Relaxed structures: Ba2SbVO6

In Ba2SbVO6, every Sb atom was replaced by As or Bi. Each began in the structure of Ba2SbVO6, and the atoms and the lattice relaxed within its symmetry.

Ba2AsVO6 (Pm), held on the lattice of Ba2SbVO6, spin-polarized, relaxed in PBEsol:
{"group": "Pm", "cell": {"a": 3.993, "b": 6.31, "c": 7.203, "beta": 105.85}, "sites": [["As", "1b", 0.0669, 0.5, 0.1664], ["Ba", "1a", 0.6515, 0, 0.3196], ["Ba", "1b", 0.3351, 0.5, 0.6822], ["O", "1a", 0.4021, 0, 0.9089], ["O", "1b", 0.6029, 0.5, 0.0717], ["O", "2c", 0.1578, 0.283, 0.325], ["O", "2c", 0.8353, 0.2181, 0.6871], ["V", "1a", 0.9553, 0, 0.827]]}
